Crystal record: AlGa3S6 (P1)

AlGa3S6 was built from Ga2S3 (Cc) by replacing 25% of the Ga by Al in an ordered pattern.

Method
Our DFT code relaxed the cell in r2SCAN, with our DFT code's soft PAW datasets, plane waves to 500 eV, Gaussian smearing of 0.02 eV. That geometry also served for the hybrid HSE06 (VASP). A copy was also relaxed with PBEsol (our DFT code) and the machine-learned potential PET-OMat-S+D3(BJ).

Computing times, on virtual CPUs of a shared AMD EPYC server
Method | k-points | One run
r2SCAN (our DFT code) | 5×5×4 | 2 min on 1 CPU
PBEsol (our DFT code) | 5×5×4 | 76 s on 1 CPU
r2SCAN+D3(BJ)-ATM (our DFT code) | 5×5×4 | 66 s on 1 CPU
HSE06 (VASP) | 3×3×2 | not given
PET-OMat-S+D3(BJ) | n/a | under 1 s on 1 CPU
One run is the wall time to compute the 10-atom cell from scratch, at fixed geometry with those k-points, plus any analysis of its bands, orbitals and charges, which differs between methods.

The formation energy's elemental references include the S8 molecule.

Properties
Property | r2SCAN | HSE06 | PBEsol | PET-OMat-S+D3(BJ)
Band gap (eV) | 2.48 | 3.15 | 1.90 | n/a
Formation energy (eV/atom) | −0.943 | n/a | −0.786 | −0.864
Volume per atom (Å³) | 21.97 | n/a | 21.34 | 21.25
Mean static permittivity | 8.9 | n/a | 10.1 | n/a
Bulk modulus (GPa) | n/a | n/a | 34 | 38
Harmonic-mean electron mass (m_e) | 0.324 | n/a | 0.265 | n/a

In r2SCAN the gap is direct; the valence edge is mainly S p; the conduction edge is mainly Ga s, S p and S s.

Stability
At 0 K, r2SCAN finds no imaginary vibration at the zone centre.

Structure
The crystal is triclinic (P1). Its primitive cell in POSCAR format:
AlGa3S6
1.0
5.6305 -3.23 0.0162
5.6344 3.2367 0.0168
-3.6677 -0.0016 6.0205
S Al Ga
6 1 3
Direct
0.6217 0.4412 0.1064
0.4423 0.6161 0.605
0.1127 0.2913 0.6353
0.2873 0.11 0.131
0.9462 0.7812 0.1156
0.7799 0.947 0.6192
0.9315 0.0666 0.9997
0.0667 0.9337 0.4998
0.7567 0.56 0.4898
0.5592 0.757 0.9887

Al has 4 S at 2.19 to 2.30 Å; Ga has 4 S at 2.20 to 2.33 Å.